Relaxed structures: CaRuO4

In CaRuO4, one Ca atom in 6 was replaced by Na, Mg or La. All runs used one cell of 36 atoms, in which the atoms and the lattice relaxed.

CaRuO4 (I41/amd), spin-polarized, relaxed in HSEsol:
{"group": "I4_1/amd", "origin": 2, "cell": {"a": 7.308, "c": 6.456}, "sites": [["Ca", "4a", 0, 0.25, 0.875], ["O", "16h", 0, 0.0657, 0.2033], ["Ru", "4b", 0, 0.25, 0.375]]}

Na substituting for Ca in CaRuO4 (I41/amd), 1 in 6, spin-polarized, relaxed in r2SCAN:
{"group": "I-4m2", "cell": {"a": 7.365, "c": 19.555}, "sites": [["Ca", "2b", 0, 0, 0.5], ["Ca", "4e", 0, 0, 0.167], ["Ca", "4f", 0, 0.5, 0.0829], ["Na", "2d", 0, 0.5, 0.75], ["O", "8i", 0, 0.1839, 0.3911], ["O", "8i", 0, 0.1852, 0.0572], ["O", "8i", 0, 0.1869, 0.722], ["O", "8i", 0, 0.307, 0.8649], ["O", "8i", 0, 0.3144, 0.1928], ["O", "8i", 0, 0.3181, 0.5246], ["Ru", "2a", 0, 0, 0], ["Ru", "2c", 0, 0.5, 0.25], ["Ru", "4e", 0, 0, 0.3328], ["Ru", "4f", 0, 0.5, 0.584]]}

Na substituting for Ca in CaRuO4 (I41/amd), 1 in 6, spin-polarized, relaxed in PBEsol:
{"group": "I-4m2", "cell": {"a": 7.35, "c": 19.45}, "sites": [["Ca", "2c", 0, 0.5, 0.25], ["Ca", "4e", 0, 0, 0.1668], ["Ca", "4f", 0, 0.5, 0.583], ["Na", "2b", 0, 0, 0.5], ["O", "8i", 0, 0.1819, 0.2733], ["O", "8i", 0, 0.186, 0.9425], ["O", "8i", 0, 0.1941, 0.6156], ["O", "8i", 0, 0.3133, 0.4729], ["O", "8i", 0, 0.3145, 0.8076], ["O", "8i", 0, 0.3158, 0.1413], ["Ru", "2a", 0, 0, 0], ["Ru", "2d", 0, 0.5, 0.75], ["Ru", "4e", 0, 0, 0.3333], ["Ru", "4f", 0, 0.5, 0.0826]]}

Na substituting for Ca in CaRuO4 (I41/amd), 1 in 6, spin-polarized, relaxed in r2SCAN+rVV10:
{"group": "I-4m2", "cell": {"a": 7.322, "c": 19.476}, "sites": [["Ca", "2b", 0, 0, 0.5], ["Ca", "4e", 0, 0, 0.167], ["Ca", "4f", 0, 0.5, 0.0829], ["Na", "2d", 0, 0.5, 0.75], ["O", "8i", 0, 0.1846, 0.3912], ["O", "8i", 0, 0.1861, 0.0574], ["O", "8i", 0, 0.1883, 0.7222], ["O", "8i", 0, 0.3063, 0.8643], ["O", "8i", 0, 0.3136, 0.1926], ["O", "8i", 0, 0.3173, 0.5246], ["Ru", "2a", 0, 0, 0], ["Ru", "2c", 0, 0.5, 0.25], ["Ru", "4e", 0, 0, 0.3326], ["Ru", "4f", 0, 0.5, 0.5843]]}

Mg substituting for Ca in CaRuO4 (I41/amd), 1 in 6, spin-polarized, relaxed in r2SCAN:
{"group": "I-4m2", "cell": {"a": 7.294, "c": 19.394}, "sites": [["Ca", "2b", 0, 0, 0.5], ["Ca", "4e", 0, 0, 0.1673], ["Ca", "4f", 0, 0.5, 0.0827], ["Mg", "2d", 0, 0.5, 0.75], ["O", "8i", 0, 0.1848, 0.3913], ["O", "8i", 0, 0.1859, 0.0581], ["O", "8i", 0, 0.192, 0.7237], ["O", "8i", 0, 0.3128, 0.5302], ["O", "8i", 0, 0.3137, 0.1921], ["O", "8i", 0, 0.3203, 0.8511], ["Ru", "2a", 0, 0, 0], ["Ru", "2c", 0, 0.5, 0.25], ["Ru", "4e", 0, 0, 0.332], ["Ru", "4f", 0, 0.5, 0.5873]]}

Mg substituting for Ca in CaRuO4 (I41/amd), 1 in 6, spin-polarized, relaxed in PBEsol:
{"group": "I-4m2", "cell": {"a": 7.28, "c": 19.281}, "sites": [["Ca", "2b", 0, 0, 0.5], ["Ca", "4e", 0, 0, 0.1672], ["Ca", "4f", 0, 0.5, 0.0828], ["Mg", "2d", 0, 0.5, 0.75], ["O", "8i", 0, 0.1853, 0.392], ["O", "8i", 0, 0.1864, 0.0586], ["O", "8i", 0, 0.1916, 0.724], ["O", "8i", 0, 0.3115, 0.5303], ["O", "8i", 0, 0.3135, 0.1915], ["O", "8i", 0, 0.3214, 0.8499], ["Ru", "2a", 0, 0, 0], ["Ru", "2c", 0, 0.5, 0.25], ["Ru", "4e", 0, 0, 0.3323], ["Ru", "4f", 0, 0.5, 0.5873]]}

Mg substituting for Ca in CaRuO4 (I41/amd), 1 in 6, spin-polarized, relaxed in r2SCAN+rVV10:
{"group": "I-4m2", "cell": {"a": 7.251, "c": 19.348}, "sites": [["Ca", "2b", 0, 0, 0.5], ["Ca", "4e", 0, 0, 0.167], ["Ca", "4f", 0, 0.5, 0.0828], ["Mg", "2d", 0, 0.5, 0.75], ["O", "8i", 0, 0.1853, 0.3911], ["O", "8i", 0, 0.1867, 0.0583], ["O", "8i", 0, 0.1937, 0.7241], ["O", "8i", 0, 0.312, 0.5295], ["O", "8i", 0, 0.3129, 0.1919], ["O", "8i", 0, 0.3193, 0.8515], ["Ru", "2a", 0, 0, 0], ["Ru", "2c", 0, 0.5, 0.25], ["Ru", "4e", 0, 0, 0.3315], ["Ru", "4f", 0, 0.5, 0.5869]]}

Mg substituting for Ca in CaRuO4 (I41/amd), 1 in 6, spin-polarized, relaxed in HSEsol:
{"group": "I-4m2", "cell": {"a": 7.244, "c": 19.217}, "sites": [["Ca", "2b", 0, 0, 0.5], ["Ca", "4e", 0, 0, 0.1675], ["Ca", "4f", 0, 0.5, 0.0827], ["Mg", "2d", 0, 0.5, 0.75], ["O", "8i", 0, 0.1841, 0.3913], ["O", "8i", 0, 0.1852, 0.0578], ["O", "8i", 0, 0.1907, 0.7233], ["O", "8i", 0, 0.3136, 0.5307], ["O", "8i", 0, 0.3146, 0.1923], ["O", "8i", 0, 0.3207, 0.8514], ["Ru", "2a", 0, 0, 0], ["Ru", "2c", 0, 0.5, 0.25], ["Ru", "4e", 0, 0, 0.3323], ["Ru", "4f", 0, 0.5, 0.5875]]}

Mg substituting for Ca in CaRuO4 (I41/amd), 1 in 6, spin-polarized, relaxed in HSE06:
{"group": "I-4m2", "cell": {"a": 7.333, "c": 19.395}, "sites": [["Ca", "2b", 0, 0, 0.5], ["Ca", "4e", 0, 0, 0.1679], ["Ca", "4f", 0, 0.5, 0.0826], ["Mg", "2d", 0, 0.5, 0.75], ["O", "8i", 0, 0.1833, 0.3913], ["O", "8i", 0, 0.1841, 0.0573], ["O", "8i", 0, 0.1887, 0.7226], ["O", "8i", 0, 0.3148, 0.5318], ["O", "8i", 0, 0.3158, 0.1927], ["O", "8i", 0, 0.3221, 0.8509], ["Ru", "2a", 0, 0, 0], ["Ru", "2c", 0, 0.5, 0.25], ["Ru", "4e", 0, 0, 0.3328], ["Ru", "4f", 0, 0.5, 0.5882]]}

La substituting for Ca in CaRuO4 (I41/amd), 1 in 6, spin-polarized, relaxed in r2SCAN:
{"group": "I-4m2", "cell": {"a": 7.398, "c": 19.701}, "sites": [["Ca", "2c", 0, 0.5, 0.25], ["Ca", "4e", 0, 0, 0.165], ["Ca", "4f", 0, 0.5, 0.5839], ["La", "2b", 0, 0, 0.5], ["O", "8i", 0, 0.1795, 0.6096], ["O", "8i", 0, 0.1838, 0.9426], ["O", "8i", 0, 0.1896, 0.2745], ["O", "8i", 0, 0.3117, 0.1396], ["O", "8i", 0, 0.3151, 0.807], ["O", "8i", 0, 0.3227, 0.4769], ["Ru", "2a", 0, 0, 0], ["Ru", "2d", 0, 0.5, 0.75], ["Ru", "4e", 0, 0, 0.3286], ["Ru", "4f", 0, 0.5, 0.0852]]}

La substituting for Ca in CaRuO4 (I41/amd), 1 in 6, spin-polarized, relaxed in PBEsol:
{"group": "I-4m2", "cell": {"a": 7.375, "c": 19.568}, "sites": [["Ca", "2b", 0, 0, 0.5], ["Ca", "4e", 0, 0, 0.166], ["Ca", "4f", 0, 0.5, 0.0851], ["La", "2d", 0, 0.5, 0.75], ["O", "8i", 0, 0.1775, 0.7275], ["O", "8i", 0, 0.1854, 0.0575], ["O", "8i", 0, 0.1888, 0.3901], ["O", "8i", 0, 0.3101, 0.5241], ["O", "8i", 0, 0.3158, 0.1921], ["O", "8i", 0, 0.3209, 0.8588], ["Ru", "2a", 0, 0, 0], ["Ru", "2c", 0, 0.5, 0.25], ["Ru", "4e", 0, 0, 0.3352], ["Ru", "4f", 0, 0.5, 0.5786]]}

La substituting for Ca in CaRuO4 (I41/amd), 1 in 6, spin-polarized, relaxed in r2SCAN+rVV10:
{"group": "I-4m2", "cell": {"a": 7.357, "c": 19.645}, "sites": [["Ca", "2b", 0, 0, 0.5], ["Ca", "4e", 0, 0, 0.1661], ["Ca", "4f", 0, 0.5, 0.0849], ["La", "2d", 0, 0.5, 0.75], ["O", "8i", 0, 0.1776, 0.7271], ["O", "8i", 0, 0.1858, 0.0571], ["O", "8i", 0, 0.1892, 0.3899], ["O", "8i", 0, 0.3098, 0.5243], ["O", "8i", 0, 0.3153, 0.1924], ["O", "8i", 0, 0.3192, 0.8598], ["Ru", "2a", 0, 0, 0], ["Ru", "2c", 0, 0.5, 0.25], ["Ru", "4e", 0, 0, 0.3355], ["Ru", "4f", 0, 0.5, 0.5785]]}
